Relaxed structures: InN

Biaxial strain was applied to InN in the (0001) plane. Positive strain is tensile. The atoms and the rest of the lattice relaxed, so that the only stress is the imposed one.

InN (P63mc), +0.5% biaxial strain in the (0001) plane, relaxed in PBEsol (Quantum ESPRESSO):
{"group": "P6_3mc", "cell": {"a": 3.549, "c": 5.68}, "sites": [["In", "2b", "1/3", "2/3", 0.5005], ["N", "2b", "1/3", "2/3", 0.1195]]}

InN (P63mc), +1.5% biaxial strain in the (0001) plane, other dimensions held, relaxed in PBEsol (Quantum ESPRESSO):
{"group": "P6_3mc", "cell": {"a": 3.584, "c": 5.703}, "sites": [["In", "2b", "1/3", "2/3", 0.501], ["N", "2b", "1/3", "2/3", 0.119]]}
